Relaxed structures: AgAlO2

In AgAlO2, one Al atom in 8 was replaced by Co or In. All runs used one cell of 32 atoms, in which the atoms and the lattice relaxed.

Co substituting for Al in AgAlO2 (Pna21), 1 in 8, spin-polarized, relaxed in HSE06:
32
Lattice="-5.4984 -0.0005 -5.4413 5.4766 -0.0176 -5.4203 5.4987 -6.9721 -0.0007" pbc="T T T"
O 6.197 -5.734 -8.464
O 3.464 -4.732 -8.478
Al 2.403 -6.108 -8.146
Al 5.147 -4.367 -8.082
Ag 2.421 -2.603 -8.137
Ag -0.334 -0.907 -8.143
O 2.521 -6.497 -6.433
O 8.062 -6.518 -6.414
O -0.229 -4.031 -6.441
O 5.301 -4.004 -6.368
O 2.135 -2.32 -5.766
O -0.774 -1.192 -5.816
O 4.796 -1.229 -5.751
Ag 0.307 -6.052 -5.402
Ag 5.806 -6.108 -5.426
Ag 3.042 -4.442 -5.423
Ag 8.543 -4.41 -5.409
Co 0.339 -2.618 -5.401
Al 5.81 -2.632 -5.397
Al -2.466 -0.869 -5.424
Al 3.102 -0.881 -5.405
O 5.653 -2.992 -3.681
O -2.613 -0.491 -3.712
O 2.908 -0.493 -3.7
O 0.187 -2.936 -3.583
O 6.218 -5.731 -3.084
O 3.461 -4.739 -3.074
Al 2.409 -6.107 -2.702
Al 5.15 -4.373 -2.725
Ag 2.468 -2.599 -2.691
Ag -0.331 -0.855 -2.699
O 2.028 -2.273 -0.335

Co substituting for Al in AgAlO2 (Pna21), 1 in 8, spin-polarized, relaxed in PBEsol:
32
Lattice="-5.3757 0.0016 -5.4761 5.3697 -0.0248 -5.4702 5.3897 -6.8937 -0.0118" pbc="T T T"
O 3.299 -4.61 -8.568
O 5.971 -5.755 -8.549
Al 2.317 -6.051 -8.232
Al 5.001 -4.319 -8.176
Ag 2.363 -2.476 -8.134
Ag -0.335 -1.026 -8.128
O 7.89 -6.459 -6.503
O 2.475 -6.439 -6.515
O -0.246 -3.981 -6.523
O 5.185 -3.942 -6.461
O -0.62 -1.093 -5.853
O 2.204 -2.365 -5.833
O 4.812 -1.141 -5.794
Ag 2.978 -4.476 -5.452
Co 0.394 -2.613 -5.464
Al 5.756 -2.605 -5.464
Al -2.338 -0.854 -5.472
Al 3.095 -0.867 -5.463
Ag 0.334 -5.858 -5.403
Ag 5.707 -5.932 -5.443
Ag 8.399 -4.462 -5.432
O -2.528 -0.476 -3.759
O 2.866 -0.49 -3.754
O 5.571 -2.977 -3.747
O 0.225 -2.906 -3.642
O 5.986 -5.752 -3.12
O 3.285 -4.614 -3.121
Al 4.994 -4.327 -2.781
Al 2.311 -6.045 -2.744
Ag 2.408 -2.484 -2.673
Ag -0.344 -0.962 -2.663
O 2.1 -2.314 -0.341

Co substituting for Al in AgAlO2 (Pna21), 1 in 8, spin-polarized, relaxed in r2SCAN:
32
Lattice="-5.4393 0.0042 -5.4529 5.4162 -0.0273 -5.4303 5.448 -6.9708 -0.0032" pbc="T T T"
O 6.092 -5.766 -8.471
O 3.394 -4.711 -8.497
Al 2.366 -6.111 -8.17
Al 5.079 -4.372 -8.098
Ag 2.411 -2.57 -8.131
Ag -0.322 -0.965 -8.131
O 2.498 -6.51 -6.462
O -0.24 -4.02 -6.471
O 7.985 -6.535 -6.442
O 5.235 -3.996 -6.388
O 2.164 -2.344 -5.78
O -0.721 -1.159 -5.822
O 4.793 -1.205 -5.752
Ag 5.74 -6.07 -5.43
Ag 0.302 -5.99 -5.399
Ag 2.966 -4.476 -5.439
Ag 8.446 -4.45 -5.414
Co 0.358 -2.624 -5.415
Al 5.768 -2.637 -5.413
Al -2.42 -0.867 -5.439
Al 3.092 -0.881 -5.419
O 5.604 -3.009 -3.701
O -2.589 -0.479 -3.733
O 2.877 -0.487 -3.719
O 0.21 -2.943 -3.59
O 6.117 -5.758 -3.086
O 3.389 -4.72 -3.09
Al 2.369 -6.108 -2.713
Al 5.08 -4.376 -2.741
Ag 2.468 -2.57 -2.692
Ag -0.32 -0.9 -2.702
O 2.049 -2.297 -0.335

In substituting for Al in AgAlO2 (Pna21), 1 in 8, relaxed in HSE06:
32
Lattice="-5.5419 0.0219 -5.477 5.5129 -0.0286 -5.4492 5.56 -7.0477 0.0095" pbc="T T T"
O 3.515 -4.815 -8.5
O 6.258 -5.778 -8.43
Ag 2.507 -2.641 -8.27
Ag -0.373 -0.893 -8.265
Al 2.412 -6.172 -8.212
Al 5.183 -4.424 -8.044
O 2.463 -6.56 -6.496
O 8.212 -6.592 -6.464
O -0.298 -4.21 -6.5
O 5.329 -4.046 -6.332
O 2.292 -2.33 -5.907
O -0.841 -1.038 -5.919
O 4.889 -1.237 -5.724
Ag 5.926 -6.14 -5.452
Ag 3.087 -4.526 -5.466
Al 3.182 -0.881 -5.454
Al -2.532 -0.819 -5.481
Ag 8.545 -4.477 -5.433
Al 5.87 -2.668 -5.384
In 0.341 -2.617 -5.433
Ag 0.355 -6.1 -5.346
O -2.675 -0.459 -3.763
O 2.892 -0.509 -3.751
O 5.714 -3.043 -3.662
O 0.189 -2.943 -3.437
O 6.276 -5.803 -3.143
O 3.492 -4.796 -3.141
Al 5.186 -4.463 -2.762
Al 2.446 -6.157 -2.713
Ag 2.521 -2.643 -2.692
Ag -0.379 -0.811 -2.654
O 2.056 -2.303 -0.313

In substituting for Al in AgAlO2 (Pna21), 1 in 8, relaxed in PBEsol:
32
Lattice="-5.4886 0.0758 -5.4904 5.4453 -0.062 -5.4475 5.5555 -7.0051 0.0302" pbc="T T T"
O 3.449 -4.736 -8.535
O 6.143 -5.816 -8.394
Ag 2.585 -2.602 -8.325
Al 2.38 -6.119 -8.216
Ag -0.419 -0.974 -8.224
Al 5.122 -4.403 -8.044
O 2.487 -6.477 -6.492
O -0.318 -4.157 -6.487
O 8.166 -6.549 -6.441
O 5.228 -4.021 -6.325
O 2.336 -2.345 -5.981
O -0.75 -0.932 -5.904
O 4.909 -1.188 -5.708
Al 3.184 -0.879 -5.467
Al -2.464 -0.768 -5.5
Ag 5.949 -5.986 -5.401
Ag 3.01 -4.496 -5.433
Ag 8.434 -4.477 -5.412
Al 5.843 -2.663 -5.384
In 0.386 -2.566 -5.434
Ag 0.439 -5.921 -5.276
O 2.836 -0.547 -3.762
O -2.665 -0.445 -3.773
O 5.719 -3.043 -3.652
O 0.282 -2.903 -3.424
O 3.432 -4.729 -3.152
O 6.172 -5.841 -3.104
Al 2.419 -6.112 -2.694
Al 5.134 -4.446 -2.746
Ag 2.582 -2.608 -2.7
Ag -0.424 -0.871 -2.632
O 2.1 -2.318 -0.362

In substituting for Al in AgAlO2 (Pna21), 1 in 8, relaxed in r2SCAN:
32
Lattice="-5.497 0.0475 -5.4835 5.4606 -0.0476 -5.4478 5.5395 -7.0597 0.0177" pbc="T T T"
O 3.471 -4.808 -8.508
O 6.185 -5.816 -8.393
Ag 2.536 -2.631 -8.291
Al 2.39 -6.179 -8.217
Ag -0.371 -0.937 -8.25
Al 5.135 -4.437 -8.036
O 2.459 -6.569 -6.504
O 8.183 -6.615 -6.465
O -0.301 -4.195 -6.504
O 5.258 -4.045 -6.327
O 2.312 -2.344 -5.933
O -0.801 -0.997 -5.908
O 4.888 -1.225 -5.705
Ag 3.013 -4.542 -5.461
Al 3.176 -0.885 -5.46
Al -2.499 -0.802 -5.492
Ag 5.918 -6.1 -5.439
Ag 8.458 -4.507 -5.418
Al 5.834 -2.682 -5.383
In 0.358 -2.604 -5.432
Ag 0.38 -6.036 -5.309
O 2.85 -0.521 -3.763
O -2.674 -0.442 -3.777
O 5.692 -3.067 -3.663
O 0.224 -2.947 -3.43
O 6.206 -5.841 -3.126
O 3.453 -4.789 -3.149
Al 5.146 -4.477 -2.759
Al 2.432 -6.162 -2.707
Ag 2.557 -2.634 -2.698
Ag -0.389 -0.844 -2.653
O 2.072 -2.324 -0.327
